Relaxed structures: HfTa4C5

A uniaxial stress strained HfTa4C5 along [010]. Positive strain is tensile. Indices refer to the conventional cell of the ordered crystal (C2/m). On the cubic axes of the simpler crystal in which Hf and Ta aren't told apart, [010] is of the type <110>. The atoms and the rest of the lattice relaxed, so that the only stress is the imposed one.

HfTa4C5 (C2/m), -0.8% uniaxial strain along [010], relaxed in PBEsol (VASP):
{"group": "C2/m", "cell": {"a": 10.516, "b": 3.136, "c": 7.764, "beta": 119.62}, "sites": [["C", "2a", 0, 0, 0], ["C", "4i", 0.1035, 0.5, 0.3987], ["C", "4i", 0.2011, 0, 0.8039], ["Hf", "2c", 0, 0, 0.5], ["Ta", "4i", 0.1, 0.5, 0.9], ["Ta", "4i", 0.1995, 0, 0.296]]}

HfTa4C5 (C2/m), -1.6% uniaxial strain along [010], relaxed in PBEsol (VASP):
{"group": "C2/m", "cell": {"a": 10.545, "b": 3.11, "c": 7.782, "beta": 119.74}, "sites": [["C", "2a", 0, 0, 0], ["C", "4i", 0.1035, 0.5, 0.3987], ["C", "4i", 0.201, 0, 0.8038], ["Hf", "2c", 0, 0, 0.5], ["Ta", "4i", 0.1002, 0.5, 0.9002], ["Ta", "4i", 0.1994, 0, 0.2959]]}

HfTa4C5 (C2/m), -2.4% uniaxial strain along [010], relaxed in PBEsol (VASP):
{"group": "C2/m", "cell": {"a": 10.575, "b": 3.085, "c": 7.801, "beta": 119.86}, "sites": [["C", "2a", 0, 0, 0], ["C", "4i", 0.1035, 0.5, 0.3988], ["C", "4i", 0.201, 0, 0.8038], ["Hf", "2c", 0, 0, 0.5], ["Ta", "4i", 0.1003, 0.5, 0.9003], ["Ta", "4i", 0.1992, 0, 0.2958]]}

HfTa4C5 (C2/m), -2.4% uniaxial strain along [010], other dimensions held, relaxed in PBEsol (VASP):
{"group": "C2/m", "cell": {"a": 10.488, "b": 3.085, "c": 7.747, "beta": 119.51}, "sites": [["C", "2a", 0, 0, 0], ["C", "4i", 0.1035, 0.5, 0.3988], ["C", "4i", 0.201, 0, 0.8037], ["Hf", "2c", 0, 0, 0.5], ["Ta", "4i", 0.1001, 0.5, 0.9002], ["Ta", "4i", 0.1994, 0, 0.2959]]}
